Relaxed structures: NaAlH4

Biaxial strain was applied to NaAlH4 in the (001) plane. Positive strain is tensile. The atoms and the rest of the lattice relaxed, so that the only stress is the imposed one.

NaAlH4 (I41/a), relaxed in PBE (VASP):
{"group": "I4_1/a", "origin": 2, "cell": {"a": 4.998, "c": 11.098}, "sites": [["Al", "4a", 0, 0.25, 0.125], ["H", "16f", 0.1417, 0.0149, 0.2061], ["Na", "4b", 0, 0.25, 0.625]]}

NaAlH4 (I41/a), relaxed in PBE+D3 (GPAW):
{"group": "I4_1/a", "origin": 2, "cell": {"a": 4.955, "c": 10.904}, "sites": [["Al", "4a", 0, 0.25, 0.125], ["H", "16f", 0.1445, 0.0135, 0.2073], ["Na", "4b", 0, 0.25, 0.625]]}

NaAlH4 (I41/a), -1.5% biaxial strain in the (001) plane, relaxed in PBE (VASP):
{"group": "I4_1/a", "origin": 2, "cell": {"a": 4.923, "c": 11.215}, "sites": [["Al", "4a", 0, 0.25, 0.125], ["H", "16f", 0.1438, 0.0121, 0.2053], ["Na", "4b", 0, 0.25, 0.625]]}

NaAlH4 (I41/a), -1.5% biaxial strain in the (001) plane, relaxed in PBE+D3 (GPAW):
{"group": "I4_1/a", "origin": 2, "cell": {"a": 4.881, "c": 11.012}, "sites": [["Al", "4a", 0, 0.25, 0.125], ["H", "16f", 0.1467, 0.0108, 0.2066], ["Na", "4b", 0, 0.25, 0.625]]}

NaAlH4 (I41/a), -3% biaxial strain in the (001) plane, relaxed in PBE (VASP):
{"group": "I4_1/a", "origin": 2, "cell": {"a": 4.848, "c": 11.336}, "sites": [["Al", "4a", 0, 0.25, 0.125], ["H", "16f", 0.1459, 0.0095, 0.2046], ["Na", "4b", 0, 0.25, 0.625]]}

NaAlH4 (I41/a), -3% biaxial strain in the (001) plane, relaxed in PBE+D3 (GPAW):
{"group": "I4_1/a", "origin": 2, "cell": {"a": 4.806, "c": 11.128}, "sites": [["Al", "4a", 0, 0.25, 0.125], ["H", "16f", 0.1484, 0.008, 0.2059], ["Na", "4b", 0, 0.25, 0.625]]}

NaAlH4 (I41/a), -4.5% biaxial strain in the (001) plane, relaxed in PBE (VASP):
{"group": "I4_1/a", "origin": 2, "cell": {"a": 4.773, "c": 11.47}, "sites": [["Al", "4a", 0, 0.25, 0.125], ["H", "16f", 0.1472, 0.0067, 0.204], ["Na", "4b", 0, 0.25, 0.625]]}

NaAlH4 (I41/a), -4.5% biaxial strain in the (001) plane, relaxed in PBE+D3 (GPAW):
{"group": "I4_1/a", "origin": 2, "cell": {"a": 4.732, "c": 11.254}, "sites": [["Al", "4a", 0, 0.25, 0.125], ["H", "16f", 0.1497, 0.0052, 0.2053], ["Na", "4b", 0, 0.25, 0.625]]}

NaAlH4 (I41/a), -4.5% biaxial strain in the (001) plane, other dimensions held, relaxed in PBE (VASP):
{"group": "I4_1/a", "origin": 2, "cell": {"a": 4.773, "c": 11.098}, "sites": [["Al", "4a", 0, 0.25, 0.125], ["H", "16f", 0.1494, 0.0078, 0.2063], ["Na", "4b", 0, 0.25, 0.625]]}

NaAlH4 (I41/a), -4.5% biaxial strain in the (001) plane, other dimensions held, relaxed in PBE+D3 (GPAW):
{"group": "I4_1/a", "origin": 2, "cell": {"a": 4.732, "c": 10.901}, "sites": [["Al", "4a", 0, 0.25, 0.125], ["H", "16f", 0.1523, 0.0066, 0.2075], ["Na", "4b", 0, 0.25, 0.625]]}
